Relaxed structures: In5Al3P8

One point defect at a time was put into In5Al3P8: In vacancy (site 1 of 5); In vacancy (site 3 of 5); In vacancy (site 5 of 5). The perfect cell has 48 atoms. Its lattice was held, and the atoms relaxed.

In5Al3P8 (R3m), relaxed in PBEsol:
{"group": "R3m", "cell": {"a": 4.046, "c": 79.403}, "sites": [["Al", "3a", 0, 0, 0.2505], ["Al", "3a", 0, 0, 0.5017], ["Al", "3a", 0, 0, 0.6226], ["In", "3a", 0, 0, 0.1275], ["In", "3a", 0, 0, 0.3739], ["In", "3a", 0, 0, 0.7507], ["In", "3a", 0, 0, 0.8763], ["In", "3a", 0, 0, 0.9971], ["P", "3a", 0, 0, 0.029], ["P", "3a", 0, 0, 0.1596], ["P", "3a", 0, 0, 0.2804], ["P", "3a", 0, 0, 0.4058], ["P", "3a", 0, 0, 0.5313], ["P", "3a", 0, 0, 0.6523], ["P", "3a", 0, 0, 0.7826], ["P", "3a", 0, 0, 0.9084]]}

A neutral In vacancy (site 1 of 5) in In5Al3P8 (R3m), 48-atom cell, spin-polarized, relaxed in PBEsol:
47
Lattice="0 7.0082 0 6.0693 -3.5041 0 -2.0231 -1.168 -26.4678" pbc="T T T"
P 4.043 2.334 -24.573
P 2.022 -1.169 -24.188
P -0.002 2.335 -24.188
In 4.045 -2.46 -23.366
In 2.127 1.228 -23.365
In -0.108 4.733 -23.366
P 4.047 -2.344 -20.794
P 2.03 1.172 -20.794
P -0.007 4.676 -20.794
In 0.002 0.001 -19.856
In 4.046 -0.002 -19.857
In 2.021 3.505 -19.857
P 0.003 0.002 -17.303
P 4.047 -0.003 -17.305
P 2.021 3.506 -17.305
In 2.024 -1.168 -16.362
In 0 2.337 -16.362
In 4.046 2.336 -16.371
P 2.025 -1.168 -13.797
P 0.001 2.338 -13.797
P 4.046 2.336 -13.803
Al 4.049 -2.337 -13.087
Al 2.023 1.168 -13.087
Al 0 4.675 -13.087
P 4.05 -2.338 -10.721
P 2.021 1.167 -10.721
P 0 4.676 -10.721
In 0 0 -9.769
In 4.046 0 -9.786
In 2.023 3.504 -9.786
P 0 0 -7.209
P 4.047 0 -7.233
P 2.023 3.504 -7.233
Al 2.032 -1.173 -6.499
Al 0 2.346 -6.499
Al 4.038 2.331 -6.5
P 2.04 -1.177 -4.123
P 4.03 2.327 -4.123
P 0.001 2.355 -4.123
Al 4.075 -2.352 -3.373
Al 1.995 1.152 -3.372
Al 0.001 4.705 -3.373
P 4.298 -2.483 -1.013
P 1.77 1.022 -1.013
P -0.001 4.964 -1.013
In 4.046 -0.001 -0.291
In 2.022 3.504 -0.291

A neutral In vacancy (site 3 of 5) in In5Al3P8 (R3m), 48-atom cell, spin-polarized, relaxed in PBEsol:
47
Lattice="0 7.0082 0 6.0693 -3.5041 0 -2.0231 -1.168 -26.4678" pbc="T T T"
P 2.033 -1.174 -24.087
P 0 2.348 -24.087
P 4.036 2.33 -24.086
In 4.062 -2.345 -23.094
In 2.007 1.159 -23.094
In 0 4.69 -23.094
P 4.319 -2.494 -20.58
P 1.752 1.011 -20.58
P 0 4.988 -20.58
In 4.047 -0.001 -19.864
In 2.023 3.505 -19.864
P -0.001 0 -17.669
P 4.046 0 -17.293
P 2.023 3.504 -17.293
In 1.915 -1.106 -16.444
In 0 2.211 -16.444
In 4.153 2.398 -16.444
P 2.018 -1.164 -13.861
P 0.001 2.329 -13.861
P 4.053 2.34 -13.861
Al 4.047 -2.336 -13.164
Al 2.024 1.169 -13.164
Al 0.001 4.672 -13.164
P 4.043 -2.334 -10.787
P 2.027 1.17 -10.786
P 0 4.669 -10.787
In 0 0 -9.862
In 4.047 0 -9.853
In 2.023 3.505 -9.853
P -0.001 0 -7.293
P 4.047 0 -7.287
P 2.023 3.505 -7.287
Al 2.023 -1.166 -6.574
Al 0.001 2.335 -6.574
Al 4.046 2.336 -6.573
P 2.023 -1.166 -4.185
P 0.001 2.335 -4.185
P 4.045 2.335 -4.185
Al 4.046 -2.336 -3.468
Al 2.023 1.168 -3.456
Al 0 4.672 -3.468
P 4.046 -2.336 -1.103
P 2.023 1.168 -1.083
P -0.001 4.672 -1.103
In -0.008 -0.005 -0.152
In 4.053 -0.005 -0.152
In 2.022 3.512 -0.152

A neutral In vacancy (site 5 of 5) in In5Al3P8 (R3m), 48-atom cell, spin-polarized, relaxed in PBEsol:
47
Lattice="0 7.0082 0 6.0693 -3.5041 0 -2.0231 -1.168 -26.4678" pbc="T T T"
P 2.025 -1.169 -24.183
P 0 2.338 -24.183
P 4.044 2.335 -24.187
In 4.048 -2.338 -23.247
In 2.021 1.167 -23.247
In -0.001 4.675 -23.247
P 4.05 -2.339 -20.704
P 2.019 1.166 -20.704
P 0 4.677 -20.704
In 4.046 0 -19.764
In 2.023 3.504 -19.764
In 0 0 -19.74
P -0.001 0 -17.2
P 4.045 -0.001 -17.233
P 2.022 3.504 -17.233
In 2.033 -1.175 -16.264
In -0.001 2.348 -16.264
In 4.034 2.329 -16.265
P 2.046 -1.182 -13.718
P 4.022 2.322 -13.719
P -0.001 2.363 -13.718
Al 4.081 -2.358 -12.972
Al 1.986 1.147 -12.973
Al -0.001 4.713 -12.972
P 4.336 -2.505 -10.617
P 1.734 1.001 -10.616
P -0.001 5.008 -10.617
In 4.047 -0.002 -9.945
In 2.022 3.506 -9.945
P 4.047 0 -7.356
P 2.024 3.505 -7.356
P 0.001 0.001 -7.272
Al 2.037 -1.175 -6.677
Al 4.035 2.329 -6.678
Al 0.001 2.351 -6.677
P 2.02 -1.165 -4.27
P 0.001 2.332 -4.27
P 4.051 2.339 -4.271
Al 4.048 -2.336 -3.569
Al 2.023 1.168 -3.568
Al 0.001 4.674 -3.569
P 4.045 -2.335 -1.193
P 2.025 1.169 -1.192
P 0 4.67 -1.193
In 0 0 -0.268
In 4.047 0 -0.263
In 2.023 3.505 -0.263
